Y3Ga2SnGe (Cm)

Y3Ga2SnGe was modelled from Y3Ga2Ge2 (C2/m) by replacing 50% of the Ge by Sn in an ordered pattern.

How was it computed?
Structure relaxed by r2SCAN in a DFT program. Relaxed separately: the hybrid HSE06 and PBEsol.

Computing times, on virtual CPUs of a shared AMD EPYC server
Method | k-points | One run
r2SCAN | 9×9×5 | 2.6 min on 1 CPU
PBEsol | 9×9×5 | 87 s on 1 CPU
r2SCAN+D3(BJ) | 9×9×5 | 1.7 min on 1 CPU
HSE06 | 7×7×4 | 2.1 min on 4 CPUs
HSEsol | 7×7×4 | 2.4 min on 4 CPUs
One run is the wall time to compute the 7-atom cell from scratch, at fixed geometry with those k-points, plus any analysis of its bands, orbitals and charges, which differs between methods.

HSE06 tends to make a metal's bands too wide and its moments too large, so a GGA is often nearer to measurement. The density of states is a broadened average over interpolated bands, and can be 20% or more from the value at the Fermi level itself.

Where are the atoms?
The crystal is monoclinic (Cm). Its primitive cell in fractional coordinates:
a, b, c = 5.884, 5.884, 7.634 Å; α, β, γ = 111.72°, 111.72°, 42.52°
Ga 0.3065 0.3065 0.074
Ga 0.7042 0.7042 0.9243
Sn 0.4579 0.4579 0.6692
Ge 0.5365 0.5365 0.332
Y 0.0097 0.0097 0.0207
Y 0.1686 0.1686 0.6238
Y 0.8167 0.8167 0.3561

What does the calculation predict?
Property | Method and value
Formation energy (eV/atom) | r2SCAN gives −0.817, HSE06 gives −0.813, PBEsol gives −0.781
Volume per atom (Å³) | r2SCAN gives 23.42, HSE06 gives 23.41, PBEsol gives 22.65
Bulk modulus (GPa) | r2SCAN gives 75, HSE06 gives 75, PBEsol gives 77
Density of states within 0.4 eV of E_F (states/eV per atom) | r2SCAN gives 0.53, HSE06 gives 0.44, PBEsol gives 0.57
Shear modulus (GPa) | r2SCAN gives 45, HSE06 gives 45, PBEsol gives 44
Debye temperature from elasticity (K) | r2SCAN gives 315, HSE06 gives 316, PBEsol gives 310

It has no band gap in r2SCAN, and the states at the Fermi level are mainly Y d. It has none in HSE06 or HSEsol either.

What is known of its stability?
At 0 K, PBEsol finds no imaginary vibration at the zone centre. Its r2SCAN energy of mixing from Y3Ga2Ge2 and Y3Ga2Sn2 in the C2/m structure is +6 meV/atom.